Trigonal AgNi2AsO6 from first principles

The starting structure is a calculated one from the Alexandria database (agm004987143).

We optimised the atoms and lattice with plane-wave r2SCAN in VASP, keeping the symmetry. We then ran MS-B86bl (VASP) on the result. For comparison we relaxed it with PBEsol (VASP).

Computing times, on virtual CPUs of a shared Intel Xeon server
Method | k-points | One run
r2SCAN (VASP) | 7×7×7 | not given
r2SCAN (GPAW) | 7×7×7 | 13 min on 8 CPUs
PBEsol (VASP) | 7×7×7 | not given
MS-B86bl (VASP) | 7×7×7 | not given
One run is the wall time to compute the 10-atom cell from scratch, at fixed geometry with those k-points, plus any analysis of its bands, orbitals and charges, which differs between methods.

MS-B86bl is a meta-GGA “made simple”, meant for molecules on metals. MS-B86bl typically makes a semiconductor's gap 0.8 eV too narrow. The density of states is a broadened average over interpolated bands, and can be 20% or more from the value at the Fermi level itself. The spins were started parallel.

Band gap (eV): r2SCAN gives 0.18, PBEsol gives 0.00, MS-B86bl gives 0.27
Formation energy (eV/atom): r2SCAN gives −0.987, PBEsol gives −0.816
Spin moment per atom (μB): r2SCAN gives 0.20, PBEsol gives 0.20, MS-B86bl gives 0.20
Volume per atom (Å³): r2SCAN gives 10.26, PBEsol gives 10.13
Density of states at E_F (states/eV per atom): PBEsol gives 0.55

The r2SCAN gap is so narrow that the bands may be crossed or inverted. The hybrid HSE06 in the program VASP has no result, as it failed a test of convergence.

The crystal is trigonal (R3). Its primitive cell in POSCAR format:
AgNi2AsO6
1.0
2.4847 1.4345 4.7994
-2.4847 1.4345 4.7994
0 -2.8691 4.7994
O Ni As Ag
6 2 1 1
Direct
0.2194 0.5593 0.8622
0.5593 0.8622 0.2194
0.8622 0.2194 0.5593
0.463 0.0883 0.6555
0.0883 0.6555 0.463
0.6555 0.463 0.0883
0.8045 0.8045 0.8045
0.2844 0.2844 0.2844
0.4841 0.4841 0.4841
0.0087 0.0087 0.0087